Relaxed structures: ZnSnO3

The amount of Ag in ZnSnO3 was varied, by putting it in place of one Zn atom in cells of 40 and 20 atoms. In each cell the atoms and the lattice relaxed.

Ag substituting for Zn in ZnSnO3 (R32), 12.5% Ag, spin-polarized, relaxed in PBE (VASP):
{"group": "R3", "cell": {"a": 10.755, "c": 14.482}, "sites": [["Ag", "3a", 0, 0, 0.891], ["O", "9b", 0.0005, 0.6461, 0.5007], ["O", "9b", 0.0008, 0.345, 0.9985], ["O", "9b", 0.0052, 0.8422, 0.0041], ["O", "9b", 0.0134, 0.8351, 0.3341], ["O", "9b", 0.0194, 0.199, 0.8308], ["O", "9b", 0.146, 0.0004, 0.5004], ["O", "9b", 0.1666, 0.6779, 0.3339], ["O", "9b", 0.1683, 0.4828, 0.8334], ["Sn", "3a", 0, 0, 0.3975], ["Sn", "3a", 0, 0, 0.6046], ["Sn", "9b", 0.1658, 0.3338, 0.7289], ["Sn", "9b", 0.1686, 0.8311, 0.9364], ["Zn", "3a", 0, 0, 0.1157], ["Zn", "9b", 0.0026, 0.5028, 0.1108], ["Zn", "9b", 0.1667, 0.3342, 0.2184]]}

Ag substituting for Zn in ZnSnO3 (R32), 25% Ag, spin-polarized, relaxed in PBE (VASP):
20
Lattice="2.7031 4.6819 0 2.7031 -4.6819 0 0 -3.1213 -9.6924" pbc="T T T"
Sn 2.703 -4.682 -8.761
Ag 2.703 1.561 -8.091
O 3.35 -3.288 -7.23
O 0.883 -1.257 -7.23
O 3.876 -0.137 -7.23
Zn 2.703 -1.561 -6.387
Sn 2.703 -4.682 -5.73
O 1.858 -3.018 -4.825
O 4.387 -1.564 -4.825
O 1.864 -0.1 -4.825
Sn 2.703 1.561 -3.936
Zn 2.703 -1.561 -3.144
O 3.827 -3.131 -2.44
O 0.781 -1.749 -2.44
O 3.501 0.198 -2.44
Zn 2.703 -4.682 -1.688
Sn 2.703 1.561 -0.942
O 1.865 -3.164 -0.073
O 4.51 -1.484 -0.073
O 1.733 -0.034 -0.073
